Relaxed structures: Pd5Se

Films of Pd5Se with (100) faces were cut to different thicknesses. Each has the bulk's composition, and bare surfaces. The in-plane lattice was held at the bulk's, and all atoms relaxed.

Pd5Se (C2/m), relaxed in r2SCAN+SOC:
{"group": "C2/m", "cell": {"a": 9.213, "b": 4.383, "c": 5.433, "beta": 122.68}, "sites": [["Pd", "2a", 0, 0, 0], ["Pd", "4i", 0.1414, 0.5, 0.7935], ["Pd", "4i", 0.1924, 0.5, 0.3262], ["Se", "2c", 0, 0, 0.5]]}

The (100) surface of Pd5Se (C2/m), 3.8 Å film, relaxed in r2SCAN:
6
Lattice="5.4335 0 0 0 4.3827 0 0 0 15.924" pbc="T T F"
Pd 3.23 0 6.725
Pd 0.525 0 6.816
Pd 2.507 2.191 7.962
Se 5.224 2.191 7.962
Pd 4.49 0 9.108
Pd 1.785 0 9.199

The (100) surface of Pd5Se (C2/m), 3.8 Å film, relaxed in PBEsol:
6
Lattice="5.3824 0 0 0 4.3359 0 0 0 15.924" pbc="T T F"
Pd 3.22 0 6.731
Pd 0.542 0 6.832
Pd 2.484 2.168 7.962
Se 5.175 2.168 7.962
Pd 4.426 0 9.092
Pd 1.748 0 9.193

The (100) surface of Pd5Se (C2/m), 3.8 Å film, relaxed in r2SCAN+SOC:
6
Lattice="5.4334 0 0 0 4.3828 0 0 0 15.924" pbc="T T F"
Pd 3.228 0 6.724
Pd 0.524 0 6.817
Pd 2.507 2.191 7.962
Se 5.224 2.191 7.962
Pd 4.491 0 9.107
Pd 1.786 0 9.2

The (100) surface of Pd5Se (C2/m), 7.7 Å film, relaxed in r2SCAN:
12
Lattice="5.4335 0 0 0 4.3827 0 0 0 19.7632" pbc="T T F"
Se 1.301 2.191 6.692
Pd 5.339 0 7.026
Pd 3.683 2.191 7.49
Pd 2.28 0 8.25
Pd 0.582 2.191 8.947
Pd 4.513 0 9.605
Pd 3.009 2.191 10.158
Pd 1.507 0 10.816
Pd 5.242 2.191 11.513
Pd 3.84 0 12.273
Pd 2.183 2.191 12.737
Se 0.788 0 13.072

The (100) surface of Pd5Se (C2/m), 7.7 Å film, relaxed in PBEsol:
12
Lattice="5.3824 0 0 0 4.3359 0 0 0 19.7632" pbc="T T F"
Se 1.295 2.168 6.711
Pd 5.281 0 7.049
Pd 3.65 2.168 7.516
Pd 2.252 0 8.257
Pd 0.578 2.168 8.954
Pd 4.472 0 9.605
Pd 2.98 2.168 10.158
Pd 1.491 0 10.809
Pd 5.2 2.168 11.506
Pd 3.801 0 12.247
Pd 2.17 2.168 12.714
Se 0.774 0 13.052

The (100) surface of Pd5Se (C2/m), 7.7 Å film, relaxed in r2SCAN+SOC:
12
Lattice="5.4334 0 0 0 4.3828 0 0 0 19.7632" pbc="T T F"
Se 1.3 2.191 6.686
Pd 5.338 0 7.026
Pd 3.68 2.191 7.49
Pd 2.278 0 8.252
Pd 0.581 2.191 8.943
Pd 4.514 0 9.606
Pd 3.008 2.191 10.158
Pd 1.508 0 10.82
Pd 5.244 2.191 11.511
Pd 3.842 0 12.273
Pd 2.184 2.191 12.737
Se 0.789 0 13.077

The (100) surface of Pd5Se (C2/m), 11.5 Å film, relaxed in r2SCAN:
18
Lattice="5.4335 0 0 0 4.3827 0 0 0 23.6025" pbc="T T F"
Se 4.658 2.191 6.619
Pd 3.43 0 6.676
Pd 0.726 0 7.08
Pd 2.568 2.191 8.054
Pd 0.033 2.191 8.88
Pd 4.094 0 9.276
Pd 1.464 0 9.616
Pd 3.378 2.191 10.865
Se 2.298 0 11.801
Pd 5.015 0 11.801
Pd 1.218 2.191 12.738
Pd 3.132 0 13.986
Pd 0.502 0 14.327
Pd 4.563 2.191 14.723
Pd 2.028 2.191 15.549
Pd 3.87 0 16.522
Pd 1.166 0 16.926
Se 5.372 2.191 16.983

The (100) surface of Pd5Se (C2/m), 11.5 Å film, relaxed in PBEsol:
18
Lattice="5.3824 0 0 0 4.3359 0 0 0 23.6025" pbc="T T F"
Pd 3.358 0 6.713
Se 4.602 2.168 6.698
Pd 0.678 0 7.137
Pd 2.529 2.168 8.114
Pd 0.018 2.168 8.961
Pd 4.026 0 9.286
Pd 1.429 0 9.647
Pd 3.351 2.168 10.899
Se 2.276 0 11.801
Pd 4.968 0 11.801
Pd 1.202 2.168 12.704
Pd 3.124 0 13.955
Pd 0.527 0 14.316
Pd 4.534 2.168 14.641
Pd 2.024 2.168 15.488
Pd 3.875 0 16.465
Pd 1.194 0 16.889
Se 5.333 2.168 16.905

The (100) surface of Pd5Se (C2/m), 11.5 Å film, relaxed in r2SCAN+SOC:
18
Lattice="5.4334 0 0 0 4.3828 0 0 0 23.6025" pbc="T T F"
Se 4.654 2.191 6.609
Pd 3.427 0 6.676
Pd 0.723 0 7.079
Pd 2.569 2.191 8.055
Pd 0.031 2.191 8.871
Pd 4.093 0 9.275
Pd 1.462 0 9.615
Pd 3.379 2.191 10.862
Se 2.298 0 11.801
Pd 5.015 0 11.801
Pd 1.217 2.191 12.74
Pd 3.134 0 13.988
Pd 0.503 0 14.327
Pd 4.565 2.191 14.731
Pd 2.027 2.191 15.547
Pd 3.872 0 16.524
Pd 1.169 0 16.927
Se 5.375 2.191 16.994

The (100) surface of Pd5Se (C2/m), 15.4 Å film, relaxed in r2SCAN:
24
Lattice="5.4335 0 0 0 4.3827 0 0 0 27.4417" pbc="T T F"
Pd 3.497 0 6.641
Se 4.789 2.191 7.006
Pd 0.8 0 7.05
Pd 2.492 2.191 7.959
Pd 4.379 0 9.183
Pd 1.709 0 9.491
Pd 0.433 2.191 10.215
Pd 3.249 2.191 10.658
Se 2.475 0 11.806
Pd 5.07 0 11.802
Pd 1.419 2.191 12.82
Pd 4.227 2.191 13.26
Pd 2.877 0 14.182
Pd 0.251 0 14.622
Pd 2.033 2.191 15.639
Se 4.628 2.191 15.636
Pd 3.854 0 16.783
Pd 1.237 0 17.226
Pd 5.395 2.191 17.951
Pd 2.724 2.191 18.258
Pd 4.612 0 19.482
Se 2.314 0 20.436
Pd 0.869 2.191 20.392
Pd 3.606 2.191 20.801

The (100) surface of Pd5Se (C2/m), 15.4 Å film, relaxed in PBEsol:
24
Lattice="5.3824 0 0 0 4.3359 0 0 0 27.4417" pbc="T T F"
Pd 3.477 0 6.742
Pd 0.819 0 7.1
Se 4.851 2.168 7.399
Pd 2.41 2.168 7.999
Pd 4.331 0 9.225
Pd 1.691 0 9.533
Pd 0.402 2.168 10.239
Pd 3.18 2.168 10.682
Se 2.396 0 11.846
Pd 5.039 0 11.82
Pd 1.388 2.168 12.847
Pd 4.162 2.168 13.236
Pd 2.875 0 14.205
Pd 0.266 0 14.595
Pd 1.997 2.168 15.622
Se 4.641 2.168 15.596
Pd 3.856 0 16.76
Pd 1.253 0 17.203
Pd 5.345 2.168 17.909
Pd 2.705 2.168 18.217
Pd 4.626 0 19.442
Se 2.186 0 20.043
Pd 0.835 2.168 20.342
Pd 3.56 2.168 20.7

The (100) surface of Pd5Se (C2/m), 15.4 Å film, relaxed in r2SCAN+SOC:
24
Lattice="5.4334 0 0 0 4.3828 0 0 0 27.4417" pbc="T T F"
Pd 3.472 0 6.642
Pd 0.776 0 7.049
Se 4.76 2.191 6.984
Pd 2.47 2.191 7.962
Pd 4.365 0 9.184
Pd 1.694 0 9.488
Pd 0.42 2.191 10.218
Pd 3.237 2.191 10.659
Se 2.455 0 11.807
Pd 5.068 0 11.802
Pd 1.414 2.191 12.824
Pd 4.222 2.191 13.258
Pd 2.881 0 14.184
Pd 0.256 0 14.617
Pd 2.035 2.191 15.639
Se 4.649 2.191 15.635
Pd 3.866 0 16.783
Pd 1.25 0 17.224
Pd 5.409 2.191 17.953
Pd 2.738 2.191 18.258
Pd 4.634 0 19.48
Pd 0.894 2.191 20.393
Se 2.343 0 20.457
Pd 3.631 2.191 20.8
